Orthorhombic Sc5SeS4 from first principles

The starting structure is a calculated one from the Alexandria database (agm006090329).

Method
Our DFT code relaxed the cell in r2SCAN, with our DFT code's soft PAW datasets, plane waves to 500 eV, Gaussian smearing of 0.1 eV. A copy was also relaxed with the hybrid HSE06 (our DFT code), PBEsol (our DFT code) and the machine-learned potential PET-OMAD-S.

Computing times, on virtual CPUs of a shared AMD EPYC server
Method | k-points | One run
r2SCAN (our DFT code) | 8×8×8 | 82 s on 1 CPU
r2SCAN (VASP) | 8×8×8 | not given
PBEsol (our DFT code) | 8×8×8 | 52 s on 1 CPU
r2SCAN-L (VASP) | 8×8×8 | not given
r2SCAN+D3(BJ) (our DFT code) | 8×8×8 | 69 s on 1 CPU
HSE06 (our DFT code) | 8×8×8 | 50 s on 12 CPUs
HSEsol (our DFT code) | 8×8×8 | 44 s on 12 CPUs
PET-OMAD-S | n/a | under 1 s on 1 CPU
One run is the wall time to compute the 10-atom cell from scratch, at fixed geometry with those k-points, plus any analysis of its bands, orbitals and charges, which differs between methods.

The formation energy's elemental references include the S8 molecule. HSE06 tends to make a metal's bands too wide and its moments too large, so a GGA is often nearer to measurement. The density of states is a broadened average over interpolated bands, and can be 20% or more from the value at the Fermi level itself. The k-mesh alone can make changes of about 3% in the density of states, so its trend here is hardly resolved.

Structure
data_Sc5SeS4
_symmetry_space_group_name_H-M 'Immm'
_symmetry_Int_Tables_number 71
_cell_length_a 3.719
_cell_length_b 5.266
_cell_length_c 18.592
_cell_angle_alpha 90
_cell_angle_beta 90
_cell_angle_gamma 90
loop_
_atom_site_label
_atom_site_fract_x
_atom_site_fract_y
_atom_site_fract_z
S1 0.5 0 0.1002
S2 0 0.5 0.2026
Sc1 0 0 0
Sc2 0 0 0.1995
Sc3 0 0 0.3927
Se1 0 0.5 0

Stability
At 0 K, PBEsol finds no imaginary vibration at the zone centre.

Properties
Property | r2SCAN | HSE06 | PBEsol | PET-OMAD-S
Formation energy (eV/atom) | −2.071 | −1.963 | −1.942 | −1.959
Volume per atom (Å³) | 18.21 | 17.96 | 17.56 | 17.54
Bulk modulus (GPa) | n/a | n/a | 106 | 99
Density of states at E_F (states/eV per atom) | 0.55 | 0.44 | 0.53 | n/a
Shear modulus (GPa) | n/a | n/a | 56 | 54
Debye temperature from elasticity (K) | n/a | n/a | 470 | 462
Highest phonon at Γ (cm⁻¹) | n/a | n/a | 332 | 333

It has no band gap in r2SCAN, and the states at the Fermi level are mainly Sc d. It has none in HSE06 or HSEsol either.